Crystal record: Zr4TiRuN6 (Amm2)

This crystal was built from Zr4TiTaN6 (Amm2; itself made from ZrN by substitution) by replacing Ta by Ru.

Method
VASP relaxed the cell in r2SCAN, with PBE PAW potentials (N, Ti_sv, Zr_sv, Ru_pv), a 520 eV cutoff, Gaussian smearing of 0.1 eV. A copy was also relaxed with PBEsol (VASP) and the machine-learned potential PET-OMat-S.

Computing times, on virtual CPUs of a shared Intel Xeon server
Method | k-points | One run
r2SCAN (VASP) | 11×6×11 | not given
r2SCAN (GPAW) | 11×6×11 | 92 min on 8 CPUs
PBEsol (VASP) | 11×6×11 | not given
TM (VASP) | 11×6×11 | not given
PET-OMat-S | n/a | under 1 s on 1 CPU
One run is the wall time to compute the 12-atom cell from scratch, at fixed geometry with those k-points, plus any analysis of its bands, orbitals and charges, which differs between methods.

The density of states is a broadened average over interpolated bands, and can be 20% or more from the value at the Fermi level itself.

Properties
Property | Method and value
Formation energy (eV/atom) | r2SCAN gives −1.437, PBEsol gives −1.413, PET-OMat-S gives −1.293
Volume per atom (Å³) | r2SCAN gives 11.62, PBEsol gives 11.31, PET-OMat-S gives 11.72
Density of states within 0.4 eV of E_F (states/eV per atom) | r2SCAN gives 0.38, PBEsol gives 0.40

It has no band gap in r2SCAN, and the states at the Fermi level are mainly Zr d and Ru d.

Stability
At 0 K, PET-OMat-S finds it unstable, with imaginary vibration at the zone centre (down to 48i cm⁻¹).

Structure
The crystal is orthorhombic (Amm2). Its primitive cell in extended XYZ format, in Å:
12
Lattice="-3.1119 0 0 0 0 5.3938 1.556 8.307 0" pbc="T T T"
N -1.556 8.301 4.035
N -1.556 8.301 1.359
N -1.556 2.819 4.069
N -1.556 2.819 1.325
N 0 5.701 4.029
N 0 5.701 1.364
Ti -1.556 6.379 2.697
Zr -1.556 0.909 2.697
Zr 0 1.912 0
Zr -1.556 4.672 0
Zr 0 7.439 0
Ru 0 3.196 2.697